Hexagonal AuZn3 from first principles

AuZn3 was modelled from AuCu3 (P-6m2; itself made from Cu by substitution) by replacing Cu by Zn.

The geometry is from PBEsol (GPAW, 550 eV cutoff) under symmetry constraints. Values from the machine-learned potential MACE-MPA-0 follow a separate relaxation.

Computing times, on virtual CPUs of a shared server
Method | k-points | One run
PBEsol (GPAW) | 15×15×4 | 3.5 min on 2 CPUs
LAK (VASP) | 15×15×4 | not given
MACE-MPA-0 | n/a | under 1 s on 1 CPU
One run is the wall time to compute the 4-atom cell from scratch, at fixed geometry with those k-points, plus any analysis of its bands, orbitals and charges, which differs between methods.

The density of states is a broadened average over interpolated bands, and can be 20% or more from the value at the Fermi level itself. The Fermi velocity is from interpolated bands, which at times puts it 10 to 20% too low.

The crystal is hexagonal (P-6m2). Its primitive cell in JSON:
{"lattice_angstrom": [[2.8779, 0.0, 0.0], [-1.439, 2.4924, 0.0], [0.0, 0.0, 8.3701]], "species": ["Zn", "Zn", "Zn", "Au"], "fractional": [[0.0, 0.0, 0.0], [0.3333, 0.6667, 0.2428], [0.3333, 0.6667, 0.7572], [0.0, 0.0, 0.5]]}

Property | PBEsol | MACE-MPA-0
Formation energy (eV/atom) | −0.082 | −0.070
Volume per atom (Å³) | 15.01 | 15.86
Bulk modulus (GPa) | n/a | 78
Density of states at E_F (states/eV per atom) | 0.22 | n/a
Shear modulus (GPa) | n/a | 22
Debye temperature from elasticity (K) | n/a | 196
Highest phonon at Γ (cm⁻¹) | n/a | 174
Mean Fermi velocity (10⁵ m/s) | 11.5 | n/a

It has no band gap in PBEsol. Local-orbital WC in the program SIESTA disagrees on the bulk modulus, giving 125 GPa.

At 0 K, PBEsol in the program VASP finds no imaginary vibration at the zone centre.